Relaxed structures: BaCaTi2O6

Shear strain was applied to BaCaTi2O6 between [110] and [001]. The strain is the decrease of the right angle between them, in hundredths of a radian. Only the atoms relaxed in the strained cells.

BaCaTi2O6 (P4/mmm), +2.25% shear strain between [110] and [001], relaxed in PBEsol (VASP):
{"group": "C2/m", "cell": {"a": 5.541, "b": 5.541, "c": 7.817, "beta": 91.29}, "sites": [["Ba", "2b", 0, 0.5, 0], ["Ca", "2d", 0, 0.5, 0.5], ["O", "2a", 0, 0, 0], ["O", "2c", 0, 0, 0.5], ["O", "8j", 0.2495, 0.2511, 0.736], ["Ti", "4i", 0.0074, 0, 0.2581]]}

BaCaTi2O6 (P4/mmm), +4.5% shear strain between [110] and [001], relaxed in PBEsol (VASP):
{"group": "C2/m", "cell": {"a": 5.542, "b": 5.541, "c": 7.819, "beta": 92.58}, "sites": [["Ba", "2b", 0, 0.5, 0], ["Ca", "2d", 0, 0.5, 0.5], ["O", "2a", 0, 0, 0], ["O", "2c", 0, 0, 0.5], ["O", "8j", 0.2478, 0.2524, 0.7359], ["Ti", "4i", 0.0114, 0, 0.2581]]}

BaCaTi2O6 (P4/mmm), +6.75% shear strain between [110] and [001], relaxed in PBEsol (VASP):
{"group": "C2/m", "cell": {"a": 5.544, "b": 5.541, "c": 7.821, "beta": 93.87}, "sites": [["Ba", "2b", 0, 0.5, 0], ["Ca", "2d", 0, 0.5, 0.5], ["O", "2a", 0, 0, 0], ["O", "2c", 0, 0, 0.5], ["O", "8j", 0.2459, 0.2536, 0.7358], ["Ti", "4i", 0.0143, 0, 0.2582]]}
